Relaxed structures: YPSe4

In YPSe4 at 0.5 GPa, every P atom was replaced by As or Sb. Each began in the structure of YPSe4, and the atoms and the lattice relaxed at 0.5 GPa within its symmetry.

YPSe4 (P-1), at 0.5 GPa, relaxed in r2SCAN+D3(BJ):
{"group": "P-1", "cell": {"a": 6.652, "b": 6.829, "c": 7.02, "alpha": 85.11, "beta": 87.91, "gamma": 83.1}, "sites": [["P", "2i", 0.304, 0.7638, 0.7941], ["Se", "2i", 0.0851, 0.032, 0.7322], ["Se", "2i", 0.1106, 0.5275, 0.7552], ["Se", "2i", 0.3862, 0.7667, 0.0987], ["Se", "2i", 0.4298, 0.2576, 0.3916], ["Y", "2i", 0.2081, 0.2056, 0.0662]]}

YPSe4 (P-1), at 0.5 GPa, relaxed in HSE06+D3(BJ):
{"group": "P-1", "cell": {"a": 6.591, "b": 6.725, "c": 6.785, "alpha": 83.78, "beta": 88.06, "gamma": 82.63}, "sites": [["P", "2i", 0.3019, 0.7667, 0.7887], ["Se", "2i", 0.0819, 0.0414, 0.7266], ["Se", "2i", 0.1073, 0.5312, 0.7464], ["Se", "2i", 0.3864, 0.7616, 0.1034], ["Se", "2i", 0.4313, 0.2572, 0.403], ["Y", "2i", 0.2103, 0.2044, 0.0694]]}

YAsSe4 (P-1), at 0.5 GPa, relaxed in r2SCAN+D3(BJ):
{"group": "P-1", "cell": {"a": 6.816, "b": 6.946, "c": 6.953, "alpha": 83.13, "beta": 88.31, "gamma": 80.45}, "sites": [["As", "2i", 0.308, 0.7718, 0.7899], ["Se", "2i", 0.0653, 0.0535, 0.7308], ["Se", "2i", 0.1084, 0.5347, 0.7556], ["Se", "2i", 0.4031, 0.77, 0.112], ["Se", "2i", 0.4128, 0.2595, 0.4009], ["Y", "2i", 0.2067, 0.1981, 0.0692]]}

YAsSe4 (P-1), at 0.5 GPa, relaxed in rVV10:
{"group": "P-1", "cell": {"a": 6.877, "b": 6.945, "c": 7.038, "alpha": 79.24, "beta": 82.03, "gamma": 88.34}, "sites": [["As", "2i", 0.2159, 0.6927, 0.2242], ["Se", "2i", 0.1193, 0.4071, 0.7682], ["Se", "2i", 0.251, 0.8929, 0.462], ["Se", "2i", 0.2731, 0.9449, 0.9351], ["Se", "2i", 0.4104, 0.4075, 0.2623], ["Y", "2i", 0.0717, 0.2075, 0.1959]]}

YAsSe4 (P-1), at 0.5 GPa, relaxed in HSE06+D3(BJ):
{"group": "P-1", "cell": {"a": 6.733, "b": 6.744, "c": 6.829, "alpha": 80.17, "beta": 82.29, "gamma": 88.49}, "sites": [["As", "2i", 0.2161, 0.6949, 0.2256], ["Se", "2i", 0.1161, 0.4034, 0.7651], ["Se", "2i", 0.2533, 0.8945, 0.4643], ["Se", "2i", 0.2744, 0.9395, 0.9384], ["Se", "2i", 0.4124, 0.4145, 0.2606], ["Y", "2i", 0.0725, 0.209, 0.198]]}

YSbSe4 (P-1), at 0.5 GPa, relaxed in r2SCAN+D3(BJ):
{"group": "P-1", "cell": {"a": 7.036, "b": 7.051, "c": 7.102, "alpha": 78.12, "beta": 82.57, "gamma": 89.45}, "sites": [["Sb", "2i", 0.2156, 0.6879, 0.2258], ["Se", "2i", 0.1219, 0.4242, 0.7768], ["Se", "2i", 0.2361, 0.8992, 0.4648], ["Se", "2i", 0.2672, 0.9586, 0.9311], ["Se", "2i", 0.4018, 0.3898, 0.2662], ["Y", "2i", 0.0679, 0.2039, 0.1916]]}

YSbSe4 (P-1), at 0.5 GPa, relaxed in rVV10:
{"group": "P-1", "cell": {"a": 7.025, "b": 7.138, "c": 7.148, "alpha": 102.99, "beta": 97.69, "gamma": 90.72}, "sites": [["Sb", "2i", 0.2291, 0.6936, 0.7792], ["Se", "2i", 0.1204, 0.4268, 0.2267], ["Se", "2i", 0.2454, 0.9061, 0.5353], ["Se", "2i", 0.2693, 0.9795, 0.0797], ["Se", "2i", 0.4087, 0.3858, 0.7272], ["Y", "2i", 0.0675, 0.2051, 0.8079]]}

YSbSe4 (P-1), at 0.5 GPa, relaxed in HSE06+D3(BJ):
{"group": "P-1", "cell": {"a": 6.833, "b": 6.95, "c": 6.957, "alpha": 77.95, "beta": 89.8, "gamma": 82.07}, "sites": [["Sb", "2i", 0.2235, 0.2221, 0.6918], ["Se", "2i", 0.1241, 0.7715, 0.4242], ["Se", "2i", 0.2465, 0.4657, 0.9025], ["Se", "2i", 0.2721, 0.9227, 0.9668], ["Se", "2i", 0.413, 0.2679, 0.3915], ["Y", "2i", 0.0703, 0.193, 0.2058]]}
